Relaxed structures: PbZn3S2Se2

In PbZn3S2Se2, a fraction x of the S atoms was replaced by Te. Every composition used one cell of 8 atoms with 2 of these sites, and the atoms and the lattice relaxed.

PbZn3S2Se2 (Cmm2), relaxed in HSE06 (our DFT code):
{"group": "Cmm2", "cell": {"a": 7.879, "b": 9.055, "c": 5.437}, "sites": [["Pb", "2a", 0, 0, 0.915], ["S", "4e", 0, 0.2946, 0.7414], ["Se", "4d", 0.2484, 0, 0.2836], ["Zn", "2b", 0, 0.5, 0.0069], ["Zn", "4c", 0.25, 0.25, 0.5141]]}

PbZn3S2Se2 (Cmm2), relaxed in r2SCAN (our DFT code):
{"group": "Cmm2", "cell": {"a": 7.831, "b": 9.069, "c": 5.36}, "sites": [["Pb", "2a", 0, 0, 0.9066], ["S", "4e", 0, 0.2959, 0.743], ["Se", "4d", 0.2473, 0, 0.2847], ["Zn", "2b", 0, 0.5, 0.0094], ["Zn", "4c", 0.25, 0.25, 0.5143]]}

PbZn3S2Se2 (Cmm2), relaxed in PBEsol+D3 (GPAW):
{"group": "Cmm2", "cell": {"a": 7.714, "b": 9.052, "c": 5.132}, "sites": [["Pb", "2a", 0, 0, 0.896], ["S", "4e", 0, 0.2948, 0.7485], ["Se", "4d", 0.2454, 0, 0.2887], ["Zn", "2b", 0, 0.5, 0.0102], ["Zn", "4c", 0.25, 0.25, 0.5096]]}

PbZn3S2Se2 (Cmm2), relaxed in OFR2 (VASP):
{"group": "Cmm2", "cell": {"a": 7.781, "b": 9.044, "c": 5.273}, "sites": [["Pb", "2a", 0, 0, 0.8981], ["S", "4e", 0, 0.2964, 0.7449], ["Se", "4d", 0.245, 0, 0.2856], ["Zn", "2b", 0, 0.5, 0.0139], ["Zn", "4c", 0.25, 0.25, 0.5135]]}

PbZn3S2Se2 (Cmm2), relaxed in LDA (CP2K):
{"group": "Cmm2", "cell": {"a": 7.707, "b": 8.993, "c": 5.166}, "sites": [["Pb", "2a", 0, 0, 0.8989], ["S", "4e", 0, 0.2951, 0.7469], ["Se", "4d", 0.2446, 0, 0.2853], ["Zn", "2b", 0, 0.5, 0.0106], ["Zn", "4c", 0.25, 0.25, 0.5131]]}

PbZn3TeSSe2 (Cm), relaxed in PBEsol+D3 (GPAW):
{"group": "Cm", "cell": {"a": 7.948, "b": 8.342, "c": 5.926, "beta": 97.72}, "sites": [["Pb", "2a", 0.0853, 0, 0.0635], ["S", "2a", 0.2621, 0, 0.6852], ["Se", "4b", 0.4643, 0.2197, 0.2554], ["Te", "2a", 0.2582, 0.5, 0.761], ["Zn", "2a", 0.492, 0, 0.9797], ["Zn", "4b", 0.2368, 0.2468, 0.4999]]}

PbZn3TeSSe2 (Cm), relaxed in OFR2 (VASP):
{"group": "Cm", "cell": {"a": 8.029, "b": 8.462, "c": 5.965, "beta": 97.64}, "sites": [["Pb", "2a", 0.0839, 0, 0.0655], ["S", "2a", 0.2613, 0, 0.6854], ["Se", "4b", 0.4662, 0.219, 0.2561], ["Te", "2a", 0.2572, 0.5, 0.7601], ["Zn", "2a", 0.4895, 0, 0.9797], ["Zn", "4b", 0.2379, 0.2465, 0.4985]]}

PbZn3Te2Se2 (Cmm2), relaxed in PBEsol (our DFT code):
{"group": "Cmm2", "cell": {"a": 8.263, "b": 9.613, "c": 5.492}, "sites": [["Pb", "2a", 0, 0, 0.8767], ["Se", "4e", 0, 0.2943, 0.7523], ["Te", "4d", 0.24, 0, 0.2836], ["Zn", "2b", 0, 0.5, 0.0126], ["Zn", "4c", 0.25, 0.25, 0.5195]]}

PbZn3Te2Se2 (Cmm2), relaxed in r2SCAN (our DFT code):
{"group": "Cmm2", "cell": {"a": 8.321, "b": 9.617, "c": 5.641}, "sites": [["Pb", "2a", 0, 0, 0.8908], ["Se", "4e", 0, 0.2938, 0.7492], ["Te", "4d", 0.2433, 0, 0.2819], ["Zn", "2b", 0, 0.5, 0.0068], ["Zn", "4c", 0.25, 0.25, 0.5201]]}

PbZn3Te2Se2 (Cmm2), relaxed in PBEsol+D3 (GPAW):
{"group": "Cmm2", "cell": {"a": 8.168, "b": 9.614, "c": 5.351}, "sites": [["Pb", "2a", 0, 0, 0.8729], ["Se", "4e", 0, 0.2924, 0.7575], ["Te", "4d", 0.2396, 0, 0.2855], ["Zn", "2b", 0, 0.5, 0.0103], ["Zn", "4c", 0.25, 0.25, 0.5154]]}

PbZn3Te2Se2 (Cmm2), relaxed in OFR2 (VASP):
{"group": "Cmm2", "cell": {"a": 8.26, "b": 9.577, "c": 5.555}, "sites": [["Pb", "2a", 0, 0, 0.8828], ["Se", "4e", 0, 0.2942, 0.7511], ["Te", "4d", 0.2411, 0, 0.2826], ["Zn", "2b", 0, 0.5, 0.0116], ["Zn", "4c", 0.25, 0.25, 0.5191]]}
